Tetragonal SrMg4Ag2 from first principles

The starting structure is a calculated one from the Alexandria database (agm005954924).

Method
The geometry is from r2SCAN (VASP, 450 eV cutoff) under symmetry constraints. Single-point runs followed with the hybrid HSE06 (VASP). Values from PBEsol (VASP) and the machine-learned potential PET-MAD-S 1.6 follow a separate relaxation.

Computing times, on virtual CPUs of a shared Intel Xeon server
Method | k-points | One run
r2SCAN (VASP) | 4×4×7 | 3.5 min on 2 CPUs
PBEsol (VASP) | 4×4×7 | 3.7 min on 1 CPU
SCAN+rVV10 (VASP) | 4×4×7 | 5.4 min on 2 CPUs
HSE06 (VASP) | 4×4×8 | 15 min on 16 CPUs
HSE12s (VASP) | 4×4×8 | 20 min on 16 CPUs
PET-MAD-S 1.6 | n/a | under 1 s on 1 CPU
One run is the wall time to compute the 14-atom cell from scratch, at fixed geometry with those k-points, plus any analysis of its bands, orbitals and charges, which differs between methods. HSE06 (VASP) takes its exact exchange from every second k-point along each axis. HSE12s (VASP) takes its exact exchange from every second k-point along each axis.

HSE06 tends to make a metal's bands too wide and its moments too large, so a GGA is often nearer to measurement. The density of states is a broadened average over interpolated bands, and can be 20% or more from the value at the Fermi level itself.

Structure
The crystal is tetragonal (P42/mnm). Its primitive cell in fractional coordinates:
a, b, c = 8.508, 8.508, 4.586 Å; α, β, γ = 90°, 90°, 90°
Mg 0.1566 0.59 0
Mg 0.8434 0.41 0
Mg 0.91 0.6566 0.5
Mg 0.09 0.3434 0.5
Mg 0.6566 0.91 0.5
Mg 0.3434 0.09 0.5
Mg 0.41 0.8434 0
Mg 0.59 0.1566 0
Sr 0 0 0
Sr 0.5 0.5 0.5
Ag 0.2778 0.2778 0
Ag 0.7222 0.7222 0
Ag 0.2222 0.7778 0.5
Ag 0.7778 0.2222 0.5

Stability
At 0 K, PBEsol finds no imaginary vibration at the zone centre.

Properties
Property | Method and value
Formation energy (eV/atom) | r2SCAN gives −0.210, PBEsol gives −0.212, PET-MAD-S 1.6 gives −0.209
Volume per atom (Å³) | r2SCAN gives 23.71, PBEsol gives 23.28, PET-MAD-S 1.6 gives 23.72
Bulk modulus (GPa) | PBEsol gives 44, PET-MAD-S 1.6 gives 43
Density of states within 0.4 eV of E_F (states/eV per atom) | r2SCAN gives 0.41, HSE06 gives 0.35, PBEsol gives 0.44
Highest phonon at Γ (cm⁻¹) | PBEsol gives 282, PET-MAD-S 1.6 gives 283

It has no band gap in r2SCAN. It has none in HSE06 or HSE12s either.